Computed properties of Pb4SnTe5 (Immm)

The starting structure is that of PbTe (Fm-3m), with 1/5 of the Pb replaced by Sn in one ordered arrangement.

Method
Our DFT code relaxed the cell in HSE06, with our DFT code's soft PAW datasets, plane waves to 420 eV, Gaussian smearing of 0.02 eV. A copy was also relaxed with r2SCAN (our DFT code) and the machine-learned potential PET-OMat-S.

Computing times, on virtual CPUs of a shared AMD EPYC server
Method | k-points | One run
HSE06 (our DFT code) | 6×6×6 | 70 s on 12 CPUs
r2SCAN (our DFT code) | 6×6×6 | 61 s on 2 CPUs
r2SCAN+rVV10 (our DFT code) | 6×6×6 | 36 s on 2 CPUs
OFR2 (VASP) | 6×6×6 | not given
PET-OMat-S | n/a | under 1 s on 1 CPU
One run is the wall time to compute the 10-atom cell from scratch, at fixed geometry with those k-points, plus any analysis of its bands, orbitals and charges, which differs between methods.

Spin-orbit coupling is left out of the properties listed below, though the crystal holds Pb and Te.

Structure
The crystal is orthorhombic (Immm). Its primitive cell in fractional coordinates:
a, b, c = 4.586, 6.486, 12.139 Å; α, β, γ = 105.49°, 100.89°, 90°
Sn 0.5 0 0
Te 0.9031 0.9031 0.8062
Te 0.299 0.299 0.5981
Te 0.701 0.701 0.4019
Te 0.0969 0.0969 0.1938
Te 0.5 0.5 0
Pb 0.9001 0.4001 0.8002
Pb 0.3014 0.8014 0.6028
Pb 0.6986 0.1986 0.3972
Pb 0.0999 0.5999 0.1998

Stability
The polar vibrations of monochalcogenides of Ge, Sn or Pb are sensitive to the pseudopotential, the basis and, with a narrow gap or none, the k-mesh. Under one functional, two programs can differ on them by tens of cm⁻¹, and even on whether the cell is stable, so a difference between methods needn't come from the functional. At 0 K, PBEsol in our DFT code finds no imaginary vibration at the zone centre, though PET-OMat-S finds it unstable, with imaginary vibration at the zone centre (down to 42i cm⁻¹).

Properties
Property | Method and value
Band gap (eV) | HSE06 gives 0.89, r2SCAN gives 0.79
Formation energy (eV/atom) | HSE06 gives −0.428, r2SCAN gives −0.459, PET-OMat-S gives −0.387
Volume per atom (Å³) | HSE06 gives 34.12, r2SCAN gives 34.38, PET-OMat-S gives 35.00
Bulk modulus (GPa) | PET-OMat-S gives 37
Shear modulus (GPa) | PET-OMat-S gives 18

In HSE06 the gap is direct. The tight-binding model GFN1-xTB disagrees on the volume per atom, giving 29.05 Å³. PBEsol in our DFT code disagrees on the band gap, giving 0.40 eV.